Relaxed structures: ZnGeN2

Films of ZnGeN2 with (010) faces were cut to different thicknesses. Each has the bulk's composition, and bare surfaces. Indices refer to the conventional cell of the ordered crystal (P21/c). The in-plane lattice was held at the bulk's, and all atoms relaxed.

The (010) surface of ZnGeN2 (P21/c), 15.9 Å film, relaxed in PBEsol (Quantum ESPRESSO):
40
Lattice="5.4695 0.0008 0 -0.1107 5.4721 0 0 0 27.3762" pbc="T T F"
N 2.308 0.932 6.451
N 0.48 3.806 6.688
Zn 0.685 1.9 6.762
Ge 2.034 4.713 6.852
N 3.21 3.808 7.943
Zn 3.24 1.764 7.961
Ge 4.899 4.55 8.01
N 5.03 0.977 8.115
N 0.318 4.483 9.687
Ge 0.439 0.907 9.787
N 2.152 1.619 9.821
Zn 2.125 3.654 9.771
Ge 3.171 0.914 11.209
N 4.881 1.625 11.166
Zn 4.875 3.69 11.25
N 3.056 4.48 11.305
N 2.284 0.972 12.871
Zn 0.467 1.764 12.943
N 0.461 3.83 13.028
Ge 2.17 4.543 12.966
N 3.196 3.83 14.349
Zn 3.202 1.764 14.433
Ge 4.905 4.543 14.41
N 5.019 0.973 14.506
Zn 2.14 3.69 16.126
N 0.321 4.48 16.072
Ge 0.436 0.913 16.167
N 2.146 1.624 16.21
Ge 3.173 0.908 17.589
N 4.887 1.62 17.555
Zn 4.86 3.654 17.605
N 3.053 4.484 17.689
N 2.295 0.977 19.261
Zn 0.505 1.764 19.415
N 0.476 3.808 19.433
Ge 2.164 4.55 19.367
Ge 4.769 4.714 20.524
Zn 3.42 1.901 20.614
N 3.215 3.807 20.689
N 5.043 0.932 20.925
